Orthorhombic TlGaS2 from first principles

This crystal was modelled from TlSe (I4/mcm) by replacing Se by S, then replacing 50% of the Tl by Ga in an ordered pattern.

We optimised the atoms and lattice with plane-wave r2SCAN in VASP, keeping the symmetry. For comparison we relaxed it with PBEsol (VASP) and the machine-learned potential MACE-MPA-0.

Computing times, on virtual CPUs of a shared Intel Xeon server
Method | k-points | One run
r2SCAN (VASP) | 5×5×5 | not given
r2SCAN (GPAW) | 5×5×5 | 6.4 min on 8 CPUs
PBEsol (VASP) | 5×5×5 | not given
TASK (GPAW) | 5×5×5 | 2.5 min on 4 CPUs
MACE-MPA-0 | n/a | under 1 s on 1 CPU
One run is the wall time to compute the 8-atom cell from scratch, at fixed geometry with those k-points, plus any analysis of its bands, orbitals and charges, which differs between methods.

A machine-learned potential finds that this structure, once disturbed, distorts and gains at least 18 meV per atom. Spin-orbit coupling is left out of the properties listed below, though the crystal holds Tl. The formation energy's elemental references include the S8 molecule.

The crystal is orthorhombic (I222). Its primitive cell in fractional coordinates:
a, b, c = 6.345, 6.345, 6.345 Å; α, β, γ = 106.48°, 104.15°, 118.15°
S 0.1919 0.7011 0.8316
S 0.3081 0.1397 0.5091
S 0.6306 0.7989 0.4909
S 0.8694 0.3603 0.1684
Tl 0.75 0.75 0
Tl 0.75 0.25 0.5
Ga 0.25 0.25 0
Ga 0.25 0.75 0.5

Property | r2SCAN | PBEsol | MACE-MPA-0
Band gap (eV) | 0.97 | 0.35 | n/a
Formation energy (eV/atom) | −0.421 | −0.336 | −0.331
Volume per atom (Å³) | 24.15 | 22.82 | 24.75
Harmonic-mean electron mass (m_e) | n/a | 0.310 | n/a
Harmonic-mean hole mass (m_e) | 0.62 | 0.49 | n/a

In r2SCAN the valence edge is mainly S p. TASK in the program GPAW disagrees on the band gap, giving 1.32 eV. Local-orbital LDA in the program SIESTA disagrees on the band gap, giving 0.00 eV.

A sample of this composition has been made, with a cell that fits C2/c (Yuksek et al., 2004).

At 0 K, PBEsol finds it unstable, with imaginary vibration at the zone centre (down to 45i cm⁻¹).